Relaxed structures: LaY3Ag4O4

Biaxial strain was applied to LaY3Ag4O4 in the (100) plane. Positive strain is tensile. Indices refer to the conventional cell of the ordered crystal (I4mm). On the tetragonal axes of the simpler crystal in which Y and La aren't told apart, (100) is of the type {110}. The atoms and the rest of the lattice relaxed, so that the only stress is the imposed one.

LaY3Ag4O4 (I4mm), -2% biaxial strain in the (100) plane, relaxed in r2SCAN (VASP):
{"group": "Imm2", "cell": {"a": 5.396, "b": 5.559, "c": 14.809}, "sites": [["Ag", "2a", 0, 0, 0.028], ["Ag", "2a", 0, 0, 0.5301], ["Ag", "2b", 0, 0.5, 0.4562], ["Ag", "2b", 0, 0.5, 0.9749], ["La", "2b", 0, 0.5, 0.6651], ["O", "8e", 0.2479, 0.252, 0.2537], ["Y", "2a", 0, 0, 0.3258], ["Y", "2a", 0, 0, 0.8253], ["Y", "2b", 0, 0.5, 0.1798]]}

LaY3Ag4O4 (I4mm), -2% biaxial strain in the (100) plane, relaxed in PBEsol (VASP):
{"group": "Imm2", "cell": {"a": 5.344, "b": 5.505, "c": 14.603}, "sites": [["Ag", "2a", 0, 0, 0.0303], ["Ag", "2a", 0, 0, 0.5284], ["Ag", "2b", 0, 0.5, 0.4746], ["Ag", "2b", 0, 0.5, 0.9562], ["La", "2b", 0, 0.5, 0.1641], ["O", "8e", 0.2481, 0.2517, 0.7537], ["Y", "2a", 0, 0, 0.3262], ["Y", "2a", 0, 0, 0.8267], ["Y", "2b", 0, 0.5, 0.6789]]}

LaY3Ag4O4 (I4mm), -1% biaxial strain in the (100) plane, relaxed in r2SCAN (VASP):
{"group": "Imm2", "cell": {"a": 5.451, "b": 5.531, "c": 14.96}, "sites": [["Ag", "2a", 0, 0, 0.0287], ["Ag", "2a", 0, 0, 0.5277], ["Ag", "2b", 0, 0.5, 0.4758], ["Ag", "2b", 0, 0.5, 0.957], ["La", "2b", 0, 0.5, 0.1659], ["O", "8e", 0.2478, 0.2521, 0.7536], ["Y", "2a", 0, 0, 0.3249], ["Y", "2a", 0, 0, 0.8251], ["Y", "2b", 0, 0.5, 0.6804]]}

LaY3Ag4O4 (I4mm), -1% biaxial strain in the (100) plane, relaxed in PBEsol (VASP):
{"group": "Imm2", "cell": {"a": 5.398, "b": 5.478, "c": 14.752}, "sites": [["Ag", "2a", 0, 0, 0.0289], ["Ag", "2a", 0, 0, 0.5279], ["Ag", "2b", 0, 0.5, 0.4756], ["Ag", "2b", 0, 0.5, 0.9571], ["La", "2b", 0, 0.5, 0.1649], ["O", "8e", 0.2481, 0.2518, 0.7536], ["Y", "2a", 0, 0, 0.3257], ["Y", "2a", 0, 0, 0.826], ["Y", "2b", 0, 0.5, 0.6795]]}

LaY3Ag4O4 (I4mm), +1% biaxial strain in the (100) plane, relaxed in r2SCAN (VASP):
{"group": "Imm2", "cell": {"a": 5.483, "b": 5.561, "c": 15.262}, "sites": [["Ag", "2a", 0, 0, 0.4728], ["Ag", "2a", 0, 0, 0.9739], ["Ag", "2b", 0, 0.5, 0.0224], ["Ag", "2b", 0, 0.5, 0.5416], ["La", "2b", 0, 0.5, 0.3326], ["O", "8e", 0.2478, 0.2522, 0.7465], ["Y", "2a", 0, 0, 0.1764], ["Y", "2a", 0, 0, 0.6762], ["Y", "2b", 0, 0.5, 0.8181]]}

LaY3Ag4O4 (I4mm), +1% biaxial strain in the (100) plane, relaxed in PBEsol (VASP):
{"group": "Imm2", "cell": {"a": 5.43, "b": 5.508, "c": 15.05}, "sites": [["Ag", "2a", 0, 0, 0.4729], ["Ag", "2a", 0, 0, 0.9739], ["Ag", "2b", 0, 0.5, 0.0224], ["Ag", "2b", 0, 0.5, 0.5412], ["La", "2b", 0, 0.5, 0.3336], ["O", "8e", 0.248, 0.2519, 0.7465], ["Y", "2a", 0, 0, 0.1755], ["Y", "2a", 0, 0, 0.6753], ["Y", "2b", 0, 0.5, 0.819]]}

LaY3Ag4O4 (I4mm), +2% biaxial strain in the (100) plane, relaxed in r2SCAN (VASP):
{"group": "Imm2", "cell": {"a": 5.462, "b": 5.616, "c": 15.414}, "sites": [["Ag", "2a", 0, 0, 0.4752], ["Ag", "2a", 0, 0, 0.973], ["Ag", "2b", 0, 0.5, 0.0411], ["Ag", "2b", 0, 0.5, 0.5215], ["La", "2b", 0, 0.5, 0.8318], ["O", "8e", 0.2477, 0.2522, 0.2465], ["Y", "2a", 0, 0, 0.1768], ["Y", "2a", 0, 0, 0.6771], ["Y", "2b", 0, 0.5, 0.3174]]}

LaY3Ag4O4 (I4mm), +2% biaxial strain in the (100) plane, relaxed in PBEsol (VASP):
{"group": "Imm2", "cell": {"a": 5.41, "b": 5.562, "c": 15.199}, "sites": [["Ag", "2a", 0, 0, 0.4732], ["Ag", "2a", 0, 0, 0.9753], ["Ag", "2b", 0, 0.5, 0.0214], ["Ag", "2b", 0, 0.5, 0.5405], ["La", "2b", 0, 0.5, 0.3328], ["O", "8e", 0.2479, 0.2519, 0.7466], ["Y", "2a", 0, 0, 0.1763], ["Y", "2a", 0, 0, 0.6759], ["Y", "2b", 0, 0.5, 0.8182]]}

LaY3Ag4O4 (I4mm), +2% biaxial strain in the (100) plane, other dimensions held, relaxed in r2SCAN (VASP):
{"group": "Imm2", "cell": {"a": 5.506, "b": 5.616, "c": 15.414}, "sites": [["Ag", "2a", 0, 0, 0.4737], ["Ag", "2a", 0, 0, 0.9754], ["Ag", "2b", 0, 0.5, 0.0205], ["Ag", "2b", 0, 0.5, 0.541], ["La", "2b", 0, 0.5, 0.3316], ["O", "8e", 0.2477, 0.2522, 0.7465], ["Y", "2a", 0, 0, 0.1775], ["Y", "2a", 0, 0, 0.6772], ["Y", "2b", 0, 0.5, 0.8169]]}

LaY3Ag4O4 (I4mm), +2% biaxial strain in the (100) plane, other dimensions held, relaxed in PBEsol (VASP):
{"group": "Imm2", "cell": {"a": 5.453, "b": 5.562, "c": 15.199}, "sites": [["Ag", "2a", 0, 0, 0.4739], ["Ag", "2a", 0, 0, 0.9755], ["Ag", "2b", 0, 0.5, 0.0206], ["Ag", "2b", 0, 0.5, 0.5404], ["La", "2b", 0, 0.5, 0.3326], ["O", "8e", 0.248, 0.2519, 0.7466], ["Y", "2a", 0, 0, 0.1766], ["Y", "2a", 0, 0, 0.6763], ["Y", "2b", 0, 0.5, 0.8178]]}
